Crystal record: Be2YTaSi2 (P-3m1)

The starting structure is that of ZrBeSi (P6_3/mmc), with Zr replaced by equal parts of Y and Ta in one ordered arrangement.

PBEsol: plane-wave DFT (Quantum ESPRESSO), gave the structure
PET-OMat-S: machine-learned potential, relaxed for itself

Computing times, on virtual CPUs of a shared server
Method | k-points | One run
PBEsol (Quantum ESPRESSO) | 11×11×5 | 77 s on 4 CPUs
PET-OMat-S | n/a | under 1 s on 1 CPU
One run is the wall time to compute the 6-atom cell from scratch, at fixed geometry with those k-points, plus any analysis of its bands, orbitals and charges, which differs between methods.

The density of states is a broadened average over interpolated bands, and can be 20% or more from the value at the Fermi level itself.

The crystal is trigonal (P-3m1). Its primitive cell in extended XYZ format, in Å:
6
Lattice="3.7072 0 0 -1.8536 3.2105 0 0 0 7.3035" pbc="T T T"
Be 1.854 1.07 5.735
Be 0 2.14 1.569
Si 1.854 1.07 1.694
Si 0 2.14 5.61
Y 0 0 3.652
Ta 0 0 0

Method | Formation energy (eV/atom) | Volume per atom (Å³) | Bulk modulus (GPa) | Density of states at E_F (states/eV per atom)
PBEsol | −0.553 | 14.49 | n/a | 0.19
PET-OMat-S | −0.516 | 14.87 | 133 | n/a

It has no band gap in PBEsol, and the states at the Fermi level are mainly Ta d and Y d.

At 0 K, PET-OMat-S finds no imaginary vibration in a supercell of 24 atoms.